Relaxed structures: Ca2TiSiO6

Biaxial strain was applied to Ca2TiSiO6 in the (001) plane. Positive strain is tensile. The atoms and the rest of the lattice relaxed, so that the only stress is the imposed one.

Ca2TiSiO6 (Fm-3m), unstable to distortion according to a learned potential, relaxed in r2SCAN:
{"group": "Fm-3m", "cell": {"a": 7.413}, "sites": [["Ca", "8c", 0.25, 0.25, 0.25], ["O", "24e", 0, 0, 0.2395], ["Si", "4a", 0, 0, 0], ["Ti", "4b", 0, 0, 0.5]]}

Ca2TiSiO6 (Fm-3m), unstable to distortion according to a learned potential, relaxed in r2SCAN+D3(BJ):
{"group": "Fm-3m", "cell": {"a": 7.389}, "sites": [["Ca", "8c", 0.25, 0.25, 0.25], ["O", "24e", 0, 0, 0.2395], ["Si", "4a", 0, 0, 0], ["Ti", "4b", 0, 0, 0.5]]}

Ca2TiSiO6 (Fm-3m), +1.5% biaxial strain in the (001) plane, relaxed in r2SCAN:
{"group": "I4/mmm", "cell": {"a": 5.32, "c": 7.338}, "sites": [["Ca", "4d", 0, 0.5, 0.25], ["O", "4e", 0, 0, 0.2392], ["O", "8h", 0.2396, 0.2396, 0], ["Si", "2a", 0, 0, 0], ["Ti", "2b", 0, 0, 0.5]]}

Ca2TiSiO6 (Fm-3m), +1.5% biaxial strain in the (001) plane, relaxed in PBEsol:
{"group": "I4/mmm", "cell": {"a": 5.312, "c": 7.329}, "sites": [["Ca", "4d", 0, 0.5, 0.25], ["O", "4e", 0, 0, 0.2397], ["O", "8h", 0.24, 0.24, 0], ["Si", "2a", 0, 0, 0], ["Ti", "2b", 0, 0, 0.5]]}

Ca2TiSiO6 (Fm-3m), +1.5% biaxial strain in the (001) plane, relaxed in r2SCAN+D3(BJ):
{"group": "I4/mmm", "cell": {"a": 5.303, "c": 7.316}, "sites": [["Ca", "4d", 0, 0.5, 0.25], ["O", "4e", 0, 0, 0.2392], ["O", "8h", 0.2396, 0.2396, 0], ["Si", "2a", 0, 0, 0], ["Ti", "2b", 0, 0, 0.5]]}

Ca2TiSiO6 (Fm-3m), +3% biaxial strain in the (001) plane, relaxed in r2SCAN:
{"group": "I4/mmm", "cell": {"a": 5.399, "c": 7.27}, "sites": [["Ca", "4d", 0, 0.5, 0.25], ["O", "4e", 0, 0, 0.239], ["O", "8h", 0.2397, 0.2397, 0], ["Si", "2a", 0, 0, 0], ["Ti", "2b", 0, 0, 0.5]]}

Ca2TiSiO6 (Fm-3m), +3% biaxial strain in the (001) plane, relaxed in PBEsol:
{"group": "I4/mmm", "cell": {"a": 5.391, "c": 7.264}, "sites": [["Ca", "4d", 0, 0.5, 0.25], ["O", "4e", 0, 0, 0.2395], ["O", "8h", 0.2401, 0.2401, 0], ["Si", "2a", 0, 0, 0], ["Ti", "2b", 0, 0, 0.5]]}

Ca2TiSiO6 (Fm-3m), +3% biaxial strain in the (001) plane, relaxed in r2SCAN+D3(BJ):
{"group": "I4/mmm", "cell": {"a": 5.382, "c": 7.25}, "sites": [["Ca", "4d", 0, 0.5, 0.25], ["O", "4e", 0, 0, 0.239], ["O", "8h", 0.2397, 0.2397, 0], ["Si", "2a", 0, 0, 0], ["Ti", "2b", 0, 0, 0.5]]}

Ca2TiSiO6 (Fm-3m), +4.5% biaxial strain in the (001) plane, relaxed in r2SCAN:
{"group": "I4/mmm", "cell": {"a": 5.478, "c": 7.211}, "sites": [["Ca", "4d", 0, 0.5, 0.25], ["O", "4e", 0, 0, 0.2387], ["O", "8h", 0.2399, 0.2399, 0], ["Si", "2a", 0, 0, 0], ["Ti", "2b", 0, 0, 0.5]]}

Ca2TiSiO6 (Fm-3m), +4.5% biaxial strain in the (001) plane, relaxed in PBEsol:
{"group": "I4/mmm", "cell": {"a": 5.469, "c": 7.206}, "sites": [["Ca", "4d", 0, 0.5, 0.25], ["O", "4e", 0, 0, 0.2393], ["O", "8h", 0.2402, 0.2402, 0], ["Si", "2a", 0, 0, 0], ["Ti", "2b", 0, 0, 0.5]]}

Ca2TiSiO6 (Fm-3m), +4.5% biaxial strain in the (001) plane, relaxed in r2SCAN+D3(BJ):
{"group": "I4/mmm", "cell": {"a": 5.46, "c": 7.192}, "sites": [["Ca", "4d", 0, 0.5, 0.25], ["O", "4e", 0, 0, 0.2387], ["O", "8h", 0.2399, 0.2399, 0], ["Si", "2a", 0, 0, 0], ["Ti", "2b", 0, 0, 0.5]]}

Ca2TiSiO6 (Fm-3m), +4.5% biaxial strain in the (001) plane, other dimensions held, relaxed in r2SCAN:
{"group": "I4/mmm", "cell": {"a": 5.478, "c": 7.413}, "sites": [["Ca", "4d", 0, 0.5, 0.25], ["O", "4e", 0, 0, 0.2389], ["O", "8h", 0.2397, 0.2397, 0], ["Si", "2a", 0, 0, 0], ["Ti", "2b", 0, 0, 0.5]]}

Ca2TiSiO6 (Fm-3m), +4.5% biaxial strain in the (001) plane, other dimensions held, relaxed in PBEsol:
{"group": "I4/mmm", "cell": {"a": 5.469, "c": 7.401}, "sites": [["Ca", "4d", 0, 0.5, 0.25], ["O", "4e", 0, 0, 0.2395], ["O", "8h", 0.24, 0.24, 0], ["Si", "2a", 0, 0, 0], ["Ti", "2b", 0, 0, 0.5]]}

Ca2TiSiO6 (Fm-3m), +4.5% biaxial strain in the (001) plane, other dimensions held, relaxed in r2SCAN+D3(BJ):
{"group": "I4/mmm", "cell": {"a": 5.46, "c": 7.389}, "sites": [["Ca", "4d", 0, 0.5, 0.25], ["O", "4e", 0, 0, 0.2389], ["O", "8h", 0.2397, 0.2397, 0], ["Si", "2a", 0, 0, 0], ["Ti", "2b", 0, 0, 0.5]]}
